Relaxed structures: MnO2

In MnO2, every Mn atom was replaced by Cr or W. Each began in the structure of MnO2, and the atoms and the lattice relaxed within its symmetry.

WO2 (P42/mnm), held on the lattice of MnO2, relaxed in PBE (VASP):
{"group": "P4_2/mnm", "cell": {"a": 4.438, "c": 2.87}, "sites": [["O", "4f", 0.2063, 0.7937, 0.5], ["W", "2a", 0, 0, 0]]}
